Relaxed structures: InGaAs2

One point defect at a time was put into InGaAs2: Ga vacancy; As-on-Ga antisite. The perfect cell has 36 atoms. Its lattice was held, and the atoms relaxed.

A neutral Ga vacancy in InGaAs2 (P3m1), 36-atom cell, relaxed in PBE (VASP):
{"group": "R3m", "cell": {"a": 12.632, "c": 20.861}, "sites": [["As", "3a", 0, 0, 0.0445], ["As", "3a", 0, 0, 0.3797], ["As", "3a", 0, 0, 0.7419], ["As", "9b", 0.2188, 0.1094, 0.8674], ["As", "9b", 0.2201, 0.1101, 0.5391], ["As", "9b", 0.222, 0.444, 0.8689], ["As", "18c", 0.001, 0.3339, 0.3799], ["Ga", "3a", 0, 0, 0.1644], ["Ga", "3a", 0, 0, 0.4995], ["Ga", "18c", 0.0005, 0.3365, 0.1668], ["In", "9b", 0.2053, 0.1027, 0.6696], ["In", "9b", 0.2214, 0.4428, 0.6621], ["In", "9b", 0.2218, 0.1109, 0.3304]]}

A neutral As-on-Ga antisite in InGaAs2 (P3m1), 36-atom cell, spin-polarized, relaxed in PBE (VASP):
{"group": "R3m", "cell": {"a": 12.632, "c": 20.861}, "sites": [["As", "3a", 0, 0, 0.045], ["As", "3a", 0, 0, 0.381], ["As", "3a", 0, 0, 0.7129], ["As", "3a", 0, 0, 0.8353], ["As", "9b", 0.2158, 0.4316, 0.5371], ["As", "9b", 0.2213, 0.1107, 0.2035], ["As", "9b", 0.2216, 0.1108, 0.5389], ["As", "18c", 0.0005, 0.3353, 0.7138], ["Ga", "3a", 0, 0, 0.1652], ["Ga", "3a", 0, 0, 0.5007], ["Ga", "18c", 0.0004, 0.3372, 0.8332], ["In", "9b", 0.2205, 0.441, 0.3343], ["In", "9b", 0.221, 0.1105, 0.332], ["In", "9b", 0.2217, 0.4433, 0.6653]]}
